Relaxed structures: ZrRu

In ZrRu, one Zr atom in 16 was replaced by Mn or W. All runs used one cell of 32 atoms, in which the atoms and the lattice relaxed.

Mn substituting for Zr in ZrRu (Pm-3m), 1 in 16, spin-polarized, relaxed in PBE:
{"group": "Fm-3m", "cell": {"a": 13.034}, "sites": [["Mn", "4a", 0, 0, 0], ["Ru", "32f", 0.1246, 0.1246, 0.3754], ["Ru", "32f", 0.1258, 0.1258, 0.1258], ["Zr", "4b", 0, 0, 0.5], ["Zr", "8c", 0.25, 0.25, 0.25], ["Zr", "24d", 0, 0.25, 0.25], ["Zr", "24e", 0, 0, 0.2441]]}

W substituting for Zr in ZrRu (Pm-3m), 1 in 16, relaxed in PBE:
{"group": "Fm-3m", "cell": {"a": 13.038}, "sites": [["Ru", "32f", 0.1224, 0.1224, 0.1224], ["Ru", "32f", 0.1254, 0.1254, 0.3746], ["W", "4a", 0, 0, 0], ["Zr", "4b", 0, 0, 0.5], ["Zr", "8c", 0.25, 0.25, 0.25], ["Zr", "24d", 0, 0.25, 0.25], ["Zr", "24e", 0, 0, 0.2484]]}
